Crystal record: La4YGa5 (P4/mmm)

The starting structure is a calculated one from the Alexandria database (agm006113588).

How was it computed?
The geometry is from r2SCAN (our DFT code, 500 eV cutoff) under symmetry constraints. Single-point runs followed with the hybrid HSE06 (our DFT code). Values from PBEsol (our DFT code) and the machine-learned potential PET-MAD-S 1.6 follow a separate relaxation.

Computing times, on virtual CPUs of a shared AMD EPYC server
Method | k-points | One run
r2SCAN (our DFT code) | 8×8×2 | 69 s on 1 CPU
r2SCAN (VASP) | 8×8×2 | not given
PBEsol (our DFT code) | 8×8×2 | 41 s on 1 CPU
HSE06 (our DFT code) | 8×8×2 | 57 s on 6 CPUs
PET-MAD-S 1.6 | n/a | under 1 s on 1 CPU
One run is the wall time to compute the 10-atom cell from scratch, at fixed geometry with those k-points, plus any analysis of its bands, orbitals and charges, which differs between methods.

HSE06 tends to make a metal's bands too wide and its moments too large, so a GGA is often nearer to measurement. The density of states is a broadened average over interpolated bands, and can be 20% or more from the value at the Fermi level itself.

What does the calculation predict?
Property | r2SCAN | HSE06 | PBEsol | PET-MAD-S 1.6
Formation energy (eV/atom) | −0.638 | n/a | −0.582 | −0.620
Volume per atom (Å³) | 25.94 | n/a | 24.80 | 25.83
Bulk modulus (GPa) | n/a | n/a | 61 | 44
Density of states at E_F (states/eV per atom) | 0.50 | 0.35 | 0.58 | n/a
Shear modulus (GPa) | n/a | n/a | 31 | 16
Debye temperature from elasticity (K) | n/a | n/a | 245 | 180

It has no band gap in r2SCAN, and the states at the Fermi level are mainly La d and Ga p. It has none in HSE06 either.

What is known of its stability?
At 0 K, PBEsol finds no imaginary vibration at the zone centre, though PET-MAD-S 1.6 finds it unstable, with imaginary vibration in a supercell of 40 atoms (down to 48i cm⁻¹).

Where are the atoms?
The crystal is tetragonal (P4/mmm). Its primitive cell in extended XYZ format, in Å:
10
Lattice="3.7105 0 0 0 3.7105 0 0 0 18.8438" pbc="T T T"
Ga 1.855 1.855 9.422
Ga 1.855 1.855 1.625
Ga 1.855 1.855 17.219
Ga 1.855 1.855 5.557
Ga 1.855 1.855 13.287
Y 0 0 0
La 0 0 3.635
La 0 0 15.209
La 0 0 7.496
La 0 0 11.348